Relaxed structures from a DFT study of Cr on C's site in SiC (F-43m)

They can include metastable forms and reference structures, such as a clean host or a free molecule. Learned potentials proposed many of the starting structures, and made any amorphous part.

A periodic cell (C71CrSi72, charge +4), relaxed in r2SCAN:
144
Lattice="-8.7134 -6.535 6.535 -8.7134 -6.535 -6.535 8.7134 -6.535 6.535" pbc="T T T"
C -9.795 -7.616 -5.426
Si -6.512 -6.729 -4.332
C -5.453 -5.419 -3.277
C -7.642 -7.663 -3.247
Si -6.533 -8.751 -2.159
Si -10.889 -8.711 -2.186
Si -4.331 -6.59 -2.153
Si -8.724 -6.543 -2.172
C -5.448 -11.979 -1.085
C -11.981 -9.815 -1.093
C -7.629 -9.813 -1.083
C -3.275 -9.802 -1.096
C -9.805 -7.626 -1.09
C -5.459 -7.628 -1.092
C -3.28 -5.442 -1.103
Si -4.367 -13.067 0.003
Si -10.868 -10.889 -0.014
Si -6.539 -10.895 0.006
Si -2.215 -10.889 -0.004
Si -8.71 -8.716 -0.002
Si -4.362 -8.721 0.005
Si -6.532 -6.549 0.021
Si -2.182 -6.542 -0.001
Si -4.343 -4.364 0.021
Si -2.191 -2.196 -0.011
C -5.448 -14.155 1.09
C -11.96 -11.992 1.078
C -7.626 -11.986 1.084
C -3.275 -11.981 1.089
C -9.801 -9.804 1.087
C -5.451 -9.804 1.087
C -1.131 -9.782 1.072
C -7.626 -7.63 1.09
C -3.281 -7.618 1.081
C 1.078 -7.606 1.078
C -5.447 -5.444 1.088
C -1.097 -5.445 1.079
C -3.261 -3.265 1.095
C 1.087 -3.276 1.089
Cr 2.063 -11.006 2.065
Si -10.868 -13.084 2.18
Si -6.539 -13.065 2.175
Si -2.215 -13.073 2.181
Si -12.901 -10.88 2.189
Si -8.711 -10.896 2.174
Si -4.37 -10.89 2.179
Si -0.195 -10.868 2.202
Si -10.868 -8.703 2.167
Si -6.535 -8.718 2.174
Si -2.217 -8.696 2.182
Si 2.191 -8.544 2.189
Si -8.71 -6.537 2.169
Si -4.361 -6.535 2.176
Si -0.016 -6.514 2.179
Si -2.175 -4.361 2.176
Si 2.178 -4.363 2.18
Si -0.004 -2.214 2.182
C -11.982 -14.163 3.255
C -7.629 -14.153 3.257
C -3.275 -14.165 3.268
C -9.801 -11.983 3.266
C -5.451 -11.982 3.265
C -1.131 -11.997 3.288
C -11.95 -9.78 3.289
C -7.621 -9.805 3.265
C -3.278 -9.802 3.268
C 1.114 -9.812 3.258
C -9.796 -7.62 3.268
C -5.447 -7.629 3.262
C -1.095 -7.627 3.254
C 3.29 -7.595 3.29
C -3.261 -5.452 3.256
C 1.085 -5.447 3.265
C -1.095 -3.274 3.268
C 3.267 -3.276 3.267
Si -6.533 -15.23 4.32
Si -4.362 -13.066 4.348
Si -8.722 -8.735 4.336
Si -6.533 -6.54 4.321
Si -4.339 -4.352 4.32
Si -10.889 -15.255 4.358
Si -8.711 -13.072 4.354
Si -10.868 -10.903 4.367
Si -6.535 -10.896 4.352
Si -2.218 -10.887 4.374
Si -4.365 -8.713 4.357
Si -0.056 -8.687 4.383
Si 4.371 -8.699 4.371
Si -2.184 -6.532 4.357
Si 2.169 -6.511 4.371
Si -0.001 -4.359 4.358
Si 4.352 -4.361 4.359
Si 2.19 -10.88 4.526
C -7.642 -16.317 5.406
C -9.805 -14.16 5.443
C -5.459 -14.162 5.442
C -7.626 -11.98 5.44
C -9.797 -9.802 5.45
C -5.448 -9.808 5.441
C -1.094 -9.816 5.443
C -3.268 -7.625 5.445
C 1.092 -7.638 5.432
C -5.425 -5.462 5.406
C -1.087 -5.452 5.439
C -9.795 -18.496 5.453
C -3.281 -11.989 5.451
C 1.078 -11.992 5.465
C 3.29 -9.779 5.475
C -7.606 -7.618 5.452
C 5.452 -7.618 5.451
Si -6.511 -17.402 6.341
Si -8.845 -6.668 6.401
Si -8.724 -15.242 6.526
Si -4.33 -15.223 6.479
Si -2.182 -13.071 6.527
Si -6.533 -13.049 6.521
Si -8.711 -10.901 6.533
Si -4.362 -10.894 6.534
Si -6.533 -8.749 6.53
Si -2.184 -8.713 6.538
Si -4.35 -6.544 6.526
Si -0.005 -6.534 6.535
Si -0.016 -10.891 6.555
Si 2.169 -8.699 6.559
C -5.453 -16.347 7.65
C -3.279 -14.174 7.627
C -5.447 -11.982 7.625
C -1.097 -11.991 7.625
C -3.262 -9.814 7.617
C 1.085 -9.804 7.623
C -5.425 -7.664 7.608
C -1.087 -7.631 7.617
Si -4.342 -13.049 8.706
Si -2.176 -10.894 8.708
Si 2.177 -10.89 8.707
Si -4.339 -8.75 8.718
Si -0.001 -8.712 8.71
Si 4.351 -8.711 8.709
C -3.261 -11.976 9.805
C 1.087 -11.982 9.795
C -1.095 -9.801 9.795
C 3.267 -9.803 9.794
Si -2.19 -13.081 10.873
Si -0.004 -10.888 10.856

A periodic cell (C35CrSi36, charge +4), relaxed in HSE06:
72
Lattice="0 -4.3567 8.7134 8.7134 0 4.3567 -4.3567 8.7134 0" pbc="T T T"
C -1.127 3.28 1.072
Cr 2.062 2.056 2.063
Si 2.198 -0.194 2.202
Si -0.195 2.202 2.205
Si -2.21 4.362 2.183
Si -0.001 6.517 2.177
C 3.249 1.115 3.248
C 1.115 3.249 3.241
C 1.067 -1.128 3.28
C -1.135 1.067 3.279
C -1.093 5.433 3.254
C 3.288 5.471 3.286
C 1.083 7.621 3.252
Si -0.009 -0.005 4.354
Si 4.364 -0.046 4.365
Si 6.52 2.171 4.362
Si -0.052 4.362 4.369
Si 4.365 4.362 4.368
Si -2.185 6.503 4.366
Si 2.158 6.531 4.352
Si 2.187 2.194 4.52
C 3.252 -1.098 5.431
C 5.419 1.084 5.426
C -1.094 3.246 5.441
C -3.275 5.429 5.441
C 1.094 5.423 5.418
C 5.437 5.447 5.444
C 1.071 1.086 5.453
C 3.284 3.288 5.472
C 3.267 7.632 5.459
Si -0.006 -2.182 6.496
Si 2.178 0.001 6.52
Si 6.499 -0.005 6.527
Si 4.362 2.173 6.549
Si -2.183 4.347 6.506
Si 2.17 4.365 6.549
Si 0.006 6.528 6.502
Si 4.345 6.506 6.535
Si -0.01 2.181 6.552
C 1.065 -1.083 7.584
C 5.435 -1.107 7.613
C -1.088 1.083 7.622
C 3.252 1.08 7.619
C -3.248 3.268 7.629
C 1.083 3.271 7.62
C 5.44 3.259 7.625
C -1.073 5.423 7.584
C 3.261 5.443 7.619
Si 2.199 -2.161 8.519
Si 6.552 -2.175 8.694
Si -0.007 -0.005 8.704
Si 4.367 0.009 8.662
Si -2.179 2.145 8.709
Si 2.177 2.191 8.696
Si 6.502 2.174 8.722
Si 0.003 4.35 8.705
Si 4.349 4.351 8.704
C 5.468 -3.276 9.788
C 3.246 -1.115 9.822
C 7.619 -1.089 9.791
C 1.082 1.098 9.783
C 5.423 1.061 9.809
C -1.078 3.234 9.781
C 3.268 3.26 9.795
Si 4.519 -2.166 10.896
Si 6.553 0.005 10.883
Si 2.19 0.158 10.894
Si 4.356 2.175 10.867
Si 2.181 4.332 10.871
C 7.629 -3.255 11.983
C 5.468 -1.07 11.995
Si 4.222 4.22 12.93

A periodic cell (C35CrSi36, charge +3, net moment 1 μB), relaxed in HSE06:
72
Lattice="0 -4.3567 8.7134 8.7134 0 4.3567 -4.3567 8.7134 0" pbc="T T T"
C -1.151 3.305 1.069
Cr 1.965 2.012 2.024
Si 2.235 -0.201 2.216
Si -0.248 2.223 2.212
Si -2.219 4.38 2.185
Si 0.018 6.512 2.179
C 1.074 -1.126 3.289
C -1.154 1.072 3.293
C 3.282 1.108 3.252
C 1.093 3.261 3.252
C -1.093 5.443 3.259
C 3.284 5.471 3.286
C 1.097 7.619 3.257
Si -0.01 -0.001 4.356
Si 4.373 -0.029 4.352
Si 6.513 2.181 4.357
Si -0.037 4.371 4.367
Si 4.362 4.361 4.362
Si -2.181 6.511 4.374
Si 2.174 6.539 4.357
Si 2.195 2.173 4.484
C 3.263 -1.089 5.43
C 5.427 1.088 5.432
C -1.092 3.256 5.442
C -3.272 5.434 5.448
C 1.103 5.437 5.424
C 5.43 5.456 5.442
C 1.074 1.087 5.45
C 3.28 3.281 5.464
C 3.275 7.647 5.464
Si -0.003 -2.175 6.507
Si 2.184 0.008 6.518
Si 6.498 -0.003 6.534
Si -0.007 2.181 6.546
Si 4.362 2.176 6.548
Si -2.175 4.352 6.515
Si 2.176 4.366 6.544
Si 0.016 6.538 6.502
Si 4.346 6.52 6.538
C 1.078 -1.075 7.584
C 5.439 -1.102 7.619
C -1.087 1.085 7.619
C 3.261 1.082 7.622
C -3.244 3.281 7.642
C 1.089 3.269 7.617
C 5.437 3.27 7.628
C -1.059 5.429 7.579
C 3.264 5.446 7.62
Si 2.219 -2.152 8.525
Si 6.548 -2.178 8.699
Si -0.002 -0.001 8.704
Si 4.367 0.002 8.684
Si -2.173 2.15 8.711
Si 2.183 2.191 8.7
Si 6.495 2.184 8.733
Si 0.012 4.351 8.708
Si 4.349 4.358 8.711
C 5.468 -3.276 9.794
C 3.284 -1.105 9.835
C 7.618 -1.089 9.794
C 1.093 1.09 9.785
C 5.424 1.074 9.82
C -1.058 3.219 9.783
C 3.273 3.264 9.804
Si 4.484 -2.169 10.887
Si 6.548 0.005 10.888
Si 2.211 0.127 10.873
Si 4.359 2.185 10.884
Si 2.189 4.341 10.881
C 7.636 -3.248 11.994
C 5.461 -1.074 11.988
Si 4.283 4.285 12.994

A periodic cell (C35CrSi36, charge +2, net moment 2 μB), relaxed in HSE06:
72
Lattice="0 -4.3567 8.7134 8.7134 0 4.3567 -4.3567 8.7134 0" pbc="T T T"
C -1.163 3.31 1.062
Cr 1.969 1.929 1.974
Si 2.246 -0.274 2.248
Si -0.227 2.245 2.213
Si -2.219 4.38 2.181
Si 0.027 6.499 2.179
C 1.091 3.279 3.249
C 1.058 -1.169 3.311
C -1.15 1.078 3.295
C 3.265 1.054 3.254
C -1.095 5.44 3.263
C 3.281 5.465 3.279
C 1.098 7.618 3.262
Si -0.013 -0.004 4.349
Si -0.02 4.359 4.349
Si 4.364 -0.028 4.357
Si 2.166 2.196 4.439
Si 6.511 2.178 4.353
Si 4.356 4.359 4.356
Si -2.182 6.494 4.386
Si 2.186 6.545 4.357
C 3.263 -1.096 5.437
C 1.072 1.094 5.433
C 5.432 1.083 5.436
C -1.092 3.257 5.438
C 3.276 3.272 5.448
C 1.108 5.439 5.416
C 5.423 5.454 5.441
C -3.276 5.42 5.457
C 3.283 7.654 5.464
Si -0.012 -2.176 6.503
Si 2.179 0.019 6.502
Si 6.506 0 6.539
Si -0.012 2.176 6.537
Si 4.359 2.176 6.537
Si -2.173 4.345 6.523
Si 2.17 4.355 6.534
Si 0.02 6.531 6.503
Si 4.335 6.513 6.54
C 1.062 -1.055 7.549
C 5.433 -1.098 7.621
C -1.096 1.077 7.61
C 3.258 1.09 7.612
C 1.083 3.262 7.615
C 5.435 3.267 7.624
C -1.053 5.427 7.573
C 3.253 5.433 7.618
C -3.25 3.286 7.652
Si 2.215 -2.118 8.491
Si 6.536 -2.183 8.695
Si -0.007 -0.005 8.699
Si 4.347 0.008 8.691
Si -2.177 2.145 8.705
Si 2.179 2.185 8.701
Si 6.498 2.18 8.733
Si 0.004 4.345 8.709
Si 4.346 4.351 8.711
C 5.466 -3.284 9.796
C 3.267 -1.092 9.799
C 7.608 -1.094 9.785
C 1.097 1.077 9.782
C 5.417 1.084 9.82
C -1.046 3.187 9.775
C 3.268 3.263 9.805
Si 4.451 -2.173 10.871
Si 6.534 -0.002 10.879
Si 2.193 0.088 10.886
Si 4.357 2.19 10.896
Si 2.194 4.344 10.894
C 7.643 -3.252 12.001
C 5.442 -1.085 11.979
Si 4.34 4.341 13.053

A periodic cell (C35CrSi36, charge +1, net moment 3 μB), relaxed in HSE06:
72
Lattice="0 -4.3567 8.7134 8.7134 0 4.3567 -4.3567 8.7134 0" pbc="T T T"
Si 0.065 0.071 0.068
C -1.178 3.32 1.066
Cr 1.876 1.867 1.875
Si 2.242 -0.265 2.243
Si -0.26 2.24 2.232
Si -2.222 4.388 2.183
Si 0.035 6.495 2.184
C 1.064 -1.176 3.32
C -1.179 1.074 3.313
C 3.272 1.069 3.265
C 1.081 3.274 3.256
C -1.09 5.437 3.27
C 3.277 5.458 3.274
C 1.103 7.619 3.267
Si -0.014 -0.003 4.345
Si 4.359 -0.017 4.349
Si 6.508 2.184 4.348
Si 2.17 2.176 4.401
Si -0.005 4.352 4.352
Si 4.352 4.356 4.353
Si -2.179 6.494 4.391
Si 2.206 6.555 4.358
C 3.269 -1.095 5.436
C 1.072 1.095 5.424
C 5.433 1.085 5.437
C -1.093 3.256 5.438
C 3.269 3.267 5.44
C 1.122 5.448 5.413
C 5.418 5.458 5.442
C -3.275 5.42 5.462
C 3.296 7.668 5.467
Si -0.015 -2.173 6.507
Si 2.181 0.025 6.493
Si 6.506 -0.003 6.539
Si -0.011 2.172 6.532
Si 4.356 2.179 6.532
Si -2.171 4.338 6.526
Si 2.173 4.351 6.528
Si 0.032 6.531 6.494
Si 4.334 6.52 6.543
C 1.067 -1.045 7.535
C -1.032 5.42 7.546
C 5.433 -1.099 7.618
C -1.097 1.073 7.608
C 3.263 1.091 7.611
C 1.086 3.259 7.614
C 5.431 3.272 7.626
C 3.25 5.432 7.62
C -3.248 3.298 7.668
Si 2.237 -2.123 8.453
Si 6.529 -2.185 8.698
Si -0.006 -0.01 8.701
Si 4.348 0.003 8.7
Si -2.174 2.15 8.708
Si 2.181 2.18 8.705
Si 6.488 2.182 8.743
Si 0.004 4.343 8.711
Si 4.344 4.354 8.716
C 5.464 -3.289 9.8
C 3.272 -1.097 9.784
C 7.604 -1.093 9.784
C 1.099 1.071 9.782
C 5.411 1.094 9.83
C -1.035 3.177 9.784
C 3.268 3.265 9.81
Si 4.415 -2.197 10.873
Si 6.525 -0.004 10.881
Si 2.186 0.056 10.878
Si 4.356 2.2 10.916
Si 2.204 4.351 10.91
C 7.654 -3.245 12.014
C 5.431 -1.09 11.97

A periodic cell (C35CrSi36, net moment 2 μB), relaxed in HSE06:
72
Lattice="0 -4.3567 8.7134 8.7134 0 4.3567 -4.3567 8.7134 0" pbc="T T T"
C -1.051 3.236 1.072
Si 0.154 2.021 2.025
Si -2.151 4.328 2.183
Si 2.174 4.386 2.193
Si -0.02 6.546 2.198
Si 2.265 -0.077 2.477
C -1.045 1.08 3.243
C 1.109 3.237 3.222
C -1.091 5.433 3.277
C 3.256 5.466 3.284
C 1.078 7.628 3.276
C 1.064 -1.148 3.373
C 3.331 1.126 3.37
Si -2.147 2.186 4.336
Si -0.001 4.32 4.332
Si 4.061 8.639 4.271
Si -0.016 0.008 4.386
Si 4.394 0.007 4.406
Si 2.181 2.216 4.371
Si 6.511 2.206 4.361
Si 4.34 4.376 4.372
Si -2.176 6.498 4.404
Si 2.131 6.506 4.368
C 1.081 1.13 5.436
C -1.093 3.272 5.45
C 1.055 5.423 5.445
C 3.267 -1.083 5.456
C 5.463 1.103 5.482
C 3.26 3.293 5.47
C -3.291 5.437 5.477
C 5.444 5.438 5.473
C 3.177 7.566 5.48
Si -0.02 -2.163 6.55
Si 4.344 -2.17 6.549
Si 2.176 0.054 6.503
Si -0.012 2.196 6.543
Si 4.357 2.199 6.546
Si -2.201 4.359 6.521
Si 2.163 4.372 6.55
Si 6.531 0.004 6.567
Si 4.352 6.539 6.556
C 5.433 -1.081 7.638
C 1.055 -0.984 7.562
C -1.11 1.121 7.635
C 3.262 1.112 7.624
C -3.301 3.274 7.646
C 1.067 3.281 7.636
C 5.451 3.274 7.631
C -1.115 5.472 7.631
C 3.252 5.455 7.642
Si 2.252 -1.889 8.626
Si 6.522 -2.16 8.726
Si -0.021 0.032 8.717
Si 4.382 0.055 8.716
Si -2.206 2.162 8.741
Si 2.164 2.19 8.718
Si -0.001 4.379 8.724
Si 4.347 4.359 8.717
Cr 1.741 -3.935 9.147
C 5.407 -3.245 9.797
C 7.599 -1.072 9.823
C 3.318 -0.986 9.826
C 1.074 1.108 9.813
C 5.46 1.135 9.804
C -1.105 3.28 9.836
C 3.248 3.278 9.802
Si 4.34 -2.153 10.904
Si 6.515 0.026 10.905
Si 4.342 2.201 10.899
Si 2.124 4.363 10.862
C 7.515 -3.235 11.922
C 5.425 -1.059 11.993

A periodic cell (C35CrSi36, charge -2), relaxed in HSE06:
72
Lattice="0 -4.3567 8.7134 8.7134 0 4.3567 -4.3567 8.7134 0" pbc="T T T"
C -1.033 3.218 1.058
Si 0.237 1.937 1.939
Si -2.137 4.318 2.171
Si -0.027 6.544 2.179
Si 2.231 -0.052 2.416
C -1.018 1.063 3.222
C 1.124 3.218 3.2
C -1.084 5.422 3.275
C 3.258 5.462 3.274
C 1.073 7.616 3.27
C 1.087 -1.154 3.388
C 3.331 1.1 3.381
Si -2.124 2.17 4.325
Si 6.518 2.193 4.346
Si 0.008 4.301 4.321
Si 4.128 8.661 4.312
Si -0.002 -0.006 4.386
Si 4.395 -0.001 4.405
Si 2.19 2.201 4.361
Si 4.344 4.373 4.364
Si -2.169 6.492 4.409
Si 2.131 6.501 4.36
C 1.089 1.126 5.431
C -1.086 3.262 5.44
C 1.061 5.407 5.433
C 3.28 -1.09 5.459
C 5.471 1.098 5.474
C 3.264 3.288 5.465
C -3.291 5.431 5.471
C 5.442 5.428 5.472
C 3.162 7.557 5.459
Si 2.185 0.053 6.5
Si -0.013 2.188 6.541
Si 4.367 2.194 6.536
Si -2.209 4.367 6.531
Si 2.165 4.369 6.547
Si -0.009 6.521 6.549
Si 4.371 6.568 6.538
Si 0.002 -2.188 6.581
Si 6.544 -0.006 6.552
C 5.442 -1.083 7.632
C 1.077 -0.971 7.56
C -1.114 1.118 7.634
C 3.273 1.116 7.615
C -3.286 3.256 7.621
C 1.065 3.279 7.634
C 5.462 3.266 7.626
C -1.095 5.46 7.607
C 3.26 5.456 7.632
Si 2.228 -1.951 8.65
Si 6.529 -2.165 8.728
Si -0.012 0.029 8.704
Si 4.386 0.054 8.708
Si 2.161 2.185 8.712
Si -0.024 4.394 8.741
Si 4.352 4.36 8.714
Si -2.221 2.179 8.753
Cr 1.762 -3.948 9.126
C 5.413 -3.246 9.796
C 7.612 -1.086 9.831
C 3.319 -0.971 9.8
C 1.076 1.104 9.808
C 5.473 1.126 9.793
C -1.09 3.259 9.827
C 3.249 3.271 9.794
Si 4.306 -2.175 10.88
Si 2.183 0.023 10.89
Si 6.52 0.019 10.902
Si 4.361 2.203 10.897
Si 2.122 4.357 10.863
C 7.508 -3.263 11.924
C 5.417 -1.07 11.983

A periodic cell (C35CrSi36, charge -1, net moment 1 μB), relaxed in HSE06:
72
Lattice="0 -4.3567 8.7134 8.7134 0 4.3567 -4.3567 8.7134 0" pbc="T T T"
C -1.05 3.236 1.073
Si 0.155 2.007 2.014
Si -2.15 4.33 2.184
Si 2.176 4.389 2.191
Si -0.026 6.547 2.192
Si 2.274 -0.029 2.441
C -1.041 1.078 3.242
C 1.112 3.231 3.22
C -1.09 5.432 3.279
C 3.255 5.466 3.285
C 1.074 7.627 3.278
C 1.08 -1.129 3.359
C 3.337 1.128 3.389
Si -2.144 2.181 4.338
Si -0.002 4.318 4.334
Si 4.056 8.638 4.266
Si -0.008 0.008 4.386
Si 4.393 0.009 4.415
Si 2.183 2.212 4.38
Si 6.51 2.206 4.359
Si 4.338 4.377 4.373
Si -2.174 6.506 4.4
Si 2.129 6.505 4.37
C 1.082 1.126 5.444
C -1.095 3.268 5.449
C 1.056 5.42 5.443
C 3.269 -1.082 5.459
C 5.468 1.104 5.483
C 3.259 3.296 5.474
C -3.295 5.444 5.47
C 5.44 5.434 5.475
C 3.172 7.563 5.478
Si 4.34 -2.179 6.549
Si 2.178 0.048 6.512
Si -0.014 2.196 6.546
Si 4.356 2.198 6.545
Si -2.2 4.371 6.516
Si -0.013 -2.167 6.559
Si 6.534 0.005 6.565
Si 2.16 4.376 6.553
Si 4.358 6.549 6.553
C 5.433 -1.078 7.638
C 1.069 -0.997 7.582
C -1.109 1.117 7.635
C 3.263 1.115 7.624
C -3.3 3.267 7.635
C 1.062 3.285 7.64
C 5.452 3.272 7.633
C -1.112 5.47 7.616
C 3.254 5.46 7.64
Si 6.521 -2.16 8.729
Si 2.258 -1.932 8.67
Si -0.016 0.03 8.718
Si 4.38 0.062 8.716
Si -2.204 2.157 8.746
Si 2.16 2.19 8.718
Si -0.023 4.394 8.733
Si 4.345 4.365 8.718
Cr 1.731 -3.971 9.116
C 5.403 -3.241 9.797
C 7.605 -1.073 9.825
C 3.321 -0.969 9.827
C 1.073 1.109 9.815
C 5.462 1.134 9.803
C -1.102 3.268 9.834
C 3.246 3.28 9.8
Si 4.325 -2.157 10.898
Si 6.517 0.027 10.904
Si 4.343 2.202 10.899
Si 2.117 4.365 10.86
C 7.505 -3.237 11.917
C 5.423 -1.059 11.992

A periodic cell (C35CrSi36, charge +2, net moment 4 μB), relaxed in HSE06:
72
Lattice="0 -4.3567 8.7134 8.7134 0 4.3567 -4.3567 8.7134 0" pbc="T T T"
C -1.073 3.257 1.077
Si 0.006 2.175 2.16
Si -2.18 4.348 2.195
Si 2.178 4.396 2.193
Si 0.004 6.527 2.202
Si 2.308 -0.125 2.479
C 1.103 3.256 3.239
C 1.058 -1.117 3.336
C -1.065 1.082 3.25
C 3.296 1.129 3.333
C -1.098 5.444 3.275
C 3.254 5.467 3.285
C 1.073 7.631 3.277
Si -2.173 2.192 4.349
Si -0.01 4.343 4.348
Si 4.064 8.615 4.3
Si -0.016 0.013 4.395
Si 4.386 0.007 4.404
Si 2.171 2.212 4.384
Si 6.5 2.203 4.364
Si 4.333 4.368 4.369
Si -2.176 6.509 4.401
Si 2.125 6.505 4.367
C 1.077 1.122 5.444
C -1.091 3.266 5.442
C 3.261 -1.077 5.455
C 5.447 1.108 5.473
C 3.254 3.288 5.462
C 1.058 5.43 5.452
C 5.431 5.439 5.469
C -3.297 5.451 5.459
C 3.171 7.57 5.487
Si 4.358 -2.157 6.537
Si 2.178 0.051 6.516
Si -0.01 2.193 6.546
Si 4.347 2.201 6.546
Si -2.194 4.362 6.465
Si 2.168 4.371 6.546
Si -0.014 -2.164 6.554
Si 6.509 0.006 6.561
Si 4.337 6.529 6.551
C 5.431 -1.075 7.645
C 1.066 -1.009 7.593
C -1.104 1.106 7.633
C 3.263 1.111 7.628
C -3.298 3.268 7.635
C 1.079 3.274 7.632
C 5.442 3.275 7.633
C -1.096 5.469 7.621
C 3.25 5.457 7.64
Si 6.531 -2.156 8.726
Si 2.272 -1.897 8.657
Si -0.012 0.033 8.718
Si 4.384 0.06 8.717
Si -2.207 2.117 8.73
Si 2.173 2.189 8.718
Si 0.056 4.381 8.717
Si 4.337 4.361 8.715
Cr -2.493 4.665 8.975
C 5.427 -3.24 9.807
C 7.609 -1.074 9.825
C 3.317 -0.986 9.834
C 1.078 1.106 9.809
C 5.46 1.127 9.811
C -1.099 3.276 9.825
C 3.25 3.28 9.808
Si 4.354 -2.147 10.9
Si 6.519 0.017 10.903
Si 4.332 2.183 10.884
Si 2.137 4.362 10.874
C 7.544 -3.239 11.959
C 5.426 -1.063 11.995

A periodic cell (C35CrSi36, charge +3, net moment 5 μB), relaxed in HSE06:
72
Lattice="0 -4.3567 8.7134 8.7134 0 4.3567 -4.3567 8.7134 0" pbc="T T T"
C -1.146 3.293 1.07
Cr 1.992 2.009 2.012
Si -2.218 4.374 2.182
Si 0.023 6.501 2.179
Si 2.281 -0.302 2.27
Si -0.236 2.242 2.258
C 3.246 1.049 3.236
C 1.049 -1.146 3.289
C -1.157 1.07 3.307
C 1.08 3.291 3.266
C -1.101 5.446 3.259
C 3.283 5.468 3.28
C 1.09 7.621 3.257
Si -0.019 -0.004 4.359
Si 4.373 -0.028 4.368
Si 6.516 2.174 4.356
Si -0.033 4.372 4.36
Si 4.355 4.355 4.355
Si -2.182 6.498 4.384
Si 2.178 6.541 4.354
Si 2.147 2.206 4.468
C 3.261 -1.093 5.436
C 1.067 1.084 5.445
C 5.432 1.087 5.437
C -1.093 3.256 5.44
C 3.277 3.271 5.449
C -3.279 5.427 5.45
C 1.107 5.439 5.415
C 5.425 5.448 5.437
C 3.274 7.647 5.461
Si -0.012 -2.182 6.506
Si 2.181 0.013 6.513
Si 6.504 -0.001 6.538
Si -0.016 2.174 6.543
Si 4.359 2.178 6.539
Si -2.177 4.345 6.514
Si 2.171 4.356 6.533
Si 0.027 6.533 6.497
Si 4.332 6.506 6.529
C 1.067 -1.078 7.574
C 5.433 -1.097 7.621
C -1.095 1.071 7.615
C 3.259 1.091 7.612
C -3.25 3.281 7.641
C 1.086 3.261 7.611
C 5.436 3.266 7.625
C -1.043 5.417 7.562
C 3.255 5.435 7.614
Si 2.267 -2.125 8.476
Si 6.542 -2.181 8.692
Si -0.006 -0.012 8.705
Si 4.357 0.022 8.683
Si -2.183 2.137 8.697
Si 2.18 2.187 8.696
Si 6.493 2.181 8.739
Si 0.015 4.345 8.697
Si 4.345 4.352 8.707
C 5.467 -3.285 9.787
C 3.269 -1.084 9.791
C 7.612 -1.098 9.79
C 1.09 1.085 9.779
C 5.419 1.081 9.823
C -1.059 3.202 9.761
C 3.267 3.262 9.8
Si 4.47 -2.166 10.857
Si 6.537 -0.005 10.881
Si 2.188 0.121 10.892
Si 4.354 2.186 10.886
Si 2.189 4.34 10.884
C 7.635 -3.256 11.993
C 5.445 -1.09 11.982
Si 4.298 4.298 13.01

A periodic cell (C35CrSi36, charge +3, net moment 5 μB), relaxed in HSE06:
72
Lattice="0 -4.3567 8.7134 8.7134 0 4.3567 -4.3567 8.7134 0" pbc="T T T"
C -1.158 3.308 1.06
Cr 1.89 1.889 1.889
Si -2.231 4.395 2.187
Si 0.039 6.494 2.185
Si 2.329 -0.327 2.331
Si -0.325 2.332 2.327
C 1.056 -1.156 3.307
C -1.159 1.065 3.303
C 3.27 1.064 3.265
C 1.073 3.273 3.261
C -1.093 5.442 3.267
C 3.274 5.448 3.27
C 1.098 7.618 3.264
Si 6.508 2.173 4.347
Si -0.014 -0.006 4.364
Si 4.379 -0.024 4.369
Si 2.169 2.176 4.432
Si -0.018 4.37 4.375
Si 4.351 4.35 4.351
Si -2.178 6.489 4.399
Si 2.191 6.539 4.351
C 3.267 -1.096 5.44
C 1.066 1.091 5.435
C 5.436 1.089 5.441
C -1.096 3.258 5.441
C 3.269 3.266 5.442
C 1.117 5.442 5.419
C 5.421 5.454 5.435
C -3.28 5.423 5.457
C 3.28 7.648 5.461
Si -0.02 -2.184 6.503
Si 2.186 0.034 6.494
Si 6.506 -0.007 6.53
Si -0.015 2.177 6.54
Si 4.356 2.181 6.535
Si -2.185 4.337 6.52
Si 2.176 4.351 6.533
Si 0.043 6.536 6.491
Si 4.332 6.511 6.532
C 1.059 -1.056 7.556
C 5.437 -1.099 7.617
C -1.099 1.076 7.612
C 3.263 1.09 7.613
C -3.255 3.282 7.648
C 1.085 3.26 7.613
C 5.436 3.269 7.625
C -1.047 5.412 7.562
C 3.256 5.434 7.616
Si 2.329 -2.032 8.387
Si 6.538 -2.185 8.695
Si -0.008 0.007 8.7
Si 4.371 0.02 8.687
Si -2.185 2.146 8.701
Si 2.182 2.186 8.699
Si 0.02 4.344 8.708
Si 4.341 4.353 8.71
Si 6.482 2.188 8.752
C 5.466 -3.288 9.791
C 3.272 -1.095 9.779
C 7.608 -1.096 9.788
C 1.093 1.08 9.777
C 5.42 1.086 9.827
C -1.051 3.199 9.773
C 3.268 3.261 9.804
Si 4.444 -2.196 10.872
Si 6.531 -0.007 10.883
Si 2.182 0.08 10.876
Si 4.349 2.185 10.895
Si 2.194 4.342 10.892
C 7.638 -3.254 11.999
C 5.438 -1.093 11.973
Si 4.334 4.337 13.049
